Relaxed structures: BaPdF4

One point defect at a time was put into BaPdF4: Pd vacancy; Ba vacancy; H interstitial. The perfect cell has 24 atoms. Its lattice was held, and the atoms relaxed.

BaPdF4 (I4/mcm), relaxed in PBE (Quantum ESPRESSO):
{"group": "I4/mcm", "cell": {"a": 6.274, "c": 11.039}, "sites": [["Ba", "4a", 0, 0, 0.25], ["F", "16l", 0.1606, 0.3394, 0.1281], ["Pd", "4d", 0, 0.5, 0]]}

A neutral Pd vacancy in BaPdF4 (I4/mcm), 24-atom cell, relaxed in PBE (Quantum ESPRESSO):
23
Lattice="-3.137 3.137 -5.5193 3.137 -3.137 -5.5193 -6.274 -6.274 0" pbc="T T T"
F -2.125 -0.776 -9.627
Ba -3.282 -2.886 -8.46
Ba 0.008 -0.01 -8.056
F -5.269 -4.074 -7.833
F -2.556 -5.005 -6.859
F -1.188 -2.132 -6.924
F -4.244 -0.86 -6.937
F -2.181 1.112 -6.934
F -4.018 -7.484 -6.83
F -1.458 -7.023 -5.523
Pd -3.267 -6.247 -5.523
F -5.083 -5.547 -5.522
Pd -0.085 -3.028 -5.522
Pd -3.215 0.127 -5.521
F -4.017 -7.483 -4.214
F -2.553 -5.002 -4.191
F -1.192 -2.133 -4.121
F -4.243 -0.861 -4.104
F -2.181 1.112 -4.108
F -5.266 -4.081 -3.21
Ba 0.006 -0.014 -2.988
Ba -3.284 -2.889 -2.583
F -2.124 -0.777 -1.414

A neutral Ba vacancy in BaPdF4 (I4/mcm), 24-atom cell, spin-polarized, relaxed in PBE (Quantum ESPRESSO):
{"group": "C222", "cell": {"a": 8.873, "b": 11.039, "c": 8.873}, "sites": [["Ba", "2a", 0, 0, 0], ["Ba", "2c", 0, 0.5, 0.5], ["Ba", "2d", 0, 0, 0.5], ["F", "8l", 0.0713, 0.3537, 0.2714], ["F", "8l", 0.1078, 0.1112, 0.2568], ["F", "8l", 0.2313, 0.129, 0.9073], ["F", "8l", 0.2423, 0.1253, 0.5864], ["Pd", "4k", 0.25, 0.25, 0.2605], ["Pd", "4k", 0.25, 0.25, 0.7498]]}

A neutral H interstitial in BaPdF4 (I4/mcm), 24-atom cell, spin-polarized, relaxed in PBE (Quantum ESPRESSO):
{"group": "Amm2", "cell": {"a": 8.873, "b": 11.039, "c": 8.873}, "sites": [["Ba", "8f", 0.2464, 0.249, 0.4951], ["F", "4d", 0, 0.1273, 0.5878], ["F", "4d", 0, 0.1278, 0.909], ["F", "4e", 0.5, 0.1038, 0.4318], ["F", "4e", 0.5, 0.1485, 0.0441], ["F", "8f", 0.1616, 0.1274, 0.2452], ["F", "8f", 0.3386, 0.1283, 0.7463], ["H", "2b", 0.5, 0, 0.4492], ["Pd", "2a", 0, 0, 0.245], ["Pd", "2a", 0, 0, 0.7485], ["Pd", "2b", 0.5, 0, 0.197], ["Pd", "2b", 0.5, 0, 0.7512]]}
